Relaxed structures: Ge3Si3N8

One point defect at a time was put into Ge3Si3N8: N vacancy (next to 1 Ge and 2 Si); Si vacancy. The perfect cell has 28 atoms. Its lattice was held, and the atoms relaxed.

A neutral N vacancy (next to 1 Ge and 2 Si) in Ge3Si3N8 (P-6), 28-atom cell, spin-polarized, relaxed in PBE (Quantum ESPRESSO):
27
Lattice="0 0 -6.034 3.9455 -6.8337 0 -3.9455 -6.8337 0" pbc="T T T"
N 2.659 -8.843 -6.008
N -1.541 -6.963 -6.005
Si 1.391 -5.633 -6.03
Si -1.611 -5.225 -6.027
N 0.021 -4.537 -6.025
Ge -0.211 -10.96 -4.526
N -0.081 -9.129 -4.526
Ge 1.63 -8.406 -4.526
Ge -1.722 -8.157 -4.526
N 1.396 -6.551 -4.526
N -2.401 -4.74 -4.526
N -1.096 -11.517 -3.015
N 2.659 -8.843 -3.043
N -1.541 -6.963 -3.046
Si 1.391 -5.633 -3.021
Si -1.611 -5.225 -3.024
N 0.021 -4.537 -3.026
Si 0.275 -2.801 -2.978
Ge -0.211 -10.927 -1.509
N 0.027 -9.098 -1.509
Ge 1.725 -8.383 -1.509
Ge -1.445 -7.966 -1.509
N 1.374 -6.544 -1.509
N -2.394 -4.737 -1.509
N 1.077 -2.344 -1.509
N -1.096 -11.517 -0.002
Si 0.275 -2.801 -0.039
